Crystal record: Mn2PdNiSb2 (P-62m)

Mn2PdNiSb2 was modelled from Mn2PtNiSb2 (P-62m; itself made from MnNiP by substitution) by replacing Pt by Pd.

How was it computed?
The geometry is from PBEsol (Quantum ESPRESSO, 45 Ry cutoff) under symmetry constraints. Values from the machine-learned potential PET-OMat-S follow a separate relaxation.

Computing times, on virtual CPUs of a shared server
Method | k-points | One run
PBEsol (Quantum ESPRESSO) | 6×6×4 | 8.5 min on 16 CPUs
PET-OMat-S | n/a | under 1 s on 1 CPU
One run is the wall time to compute the 18-atom cell from scratch, at fixed geometry with those k-points, plus any analysis of its bands, orbitals and charges, which differs between methods.

A machine-learned potential finds that this structure, once disturbed, distorts and gains at least 42 meV per atom. The density of states is a broadened average over interpolated bands, and can be 20% or more from the value at the Fermi level itself. The formation energy's elemental references include antiferromagnetic fcc Mn. The spins were started parallel, and another order may lie lower. The k-mesh alone can make changes of about 3% in the density of states, so its trend here is hardly resolved.

Where are the atoms?
{"space_group": "P-62m (No. 189)", "abc_angstrom": [6.67, 6.67, 7.758], "angles": [90, 90, 120], "sites": [["Mn", "6i", 0, 0.5834, 0.2451], ["Ni", "3f", 0, 0.2654, 0], ["Sb", "2e", 0, 0, 0.2294], ["Sb", "2c", 0.3333, 0.6667, 0], ["Sb", "2d", 0.3333, 0.6667, 0.5], ["Pd", "3g", 0, 0.2476, 0.5]]}

What does the calculation predict?
Property | PBEsol | PET-OMat-S
Formation energy (eV/atom) | −0.015 | −0.064
Spin moment per atom (μB) | 1.19 | n/a
Volume per atom (Å³) | 16.61 | 17.51
Density of states within 0.4 eV of E_F (states/eV per atom) | 0.64 | n/a

It has no band gap in PBEsol.

What is known of its stability?
At 0 K, PET-OMat-S finds it unstable against strain.